Orthorhombic W2MoCo3 from first principles

The starting structure is that of W (Fm-3m), with 1/2 of the W replaced by Co and 1/6 of the W replaced by Mo in one ordered arrangement.

Method
The geometry is from r2SCAN (our DFT code, 500 eV cutoff) under symmetry constraints. Single-point runs followed with the hybrid HSE06 (our DFT code). Values from PBEsol (our DFT code) follow a separate relaxation.

Computing times, on virtual CPUs of a shared AMD EPYC server
Method | k-points | One run
r2SCAN (our DFT code) | 15×11×5 | 2 min on 1 CPU
r2SCAN (VASP) | 15×11×5 | not given
PBEsol (our DFT code) | 15×11×5 | 72 s on 1 CPU
r2SCAN (our DFT code, second run) | 15×11×5 | 71 s on 1 CPU
HSE06 (our DFT code) | 14×10×5 | 91 s on 8 CPUs
One run is the wall time to compute the 6-atom cell from scratch, at fixed geometry with those k-points, plus any analysis of its bands, orbitals and charges, which differs between methods.

The properties listed below are for a state with no moment on Co. HSE06 tends to make a metal's bands too wide and its moments too large, so a GGA is often nearer to measurement. The density of states is a broadened average over interpolated bands, and can be 20% or more from the value at the Fermi level itself.

Structure
{"space_group": "Pmm2 (No. 25)", "abc_angstrom": [2.671, 3.537, 8.239], "angles": [90, 90, 90], "sites": [["Co", "1a", 0, 0, 0.3436], ["Co", "1a", 0, 0, 0.6652], ["Co", "1d", 0.5, 0.5, 0.823], ["Mo", "1d", 0.5, 0.5, 0.1782], ["W", "1a", 0, 0, 0.9716], ["W", "1d", 0.5, 0.5, 0.5184]]}

Properties
Property | Method and value
Formation energy (eV/atom) | r2SCAN gives 0.309, PBEsol gives 0.125
Volume per atom (Å³) | r2SCAN gives 12.97, PBEsol gives 12.82
Bulk modulus (GPa) | PBEsol gives 291
Density of states at E_F (states/eV per atom) | r2SCAN gives 1.08, HSE06 gives 0.68, PBEsol gives 1.13
Shear modulus (GPa) | PBEsol gives 92
Debye temperature from elasticity (K) | PBEsol gives 369

It has no band gap in r2SCAN. It has none in HSE06 either. The force field EAM has no result, as it relaxes the parent to another structure.

Stability
At 0 K, PBEsol finds no imaginary vibration at the zone centre. In r2SCAN it is unstable against its elements.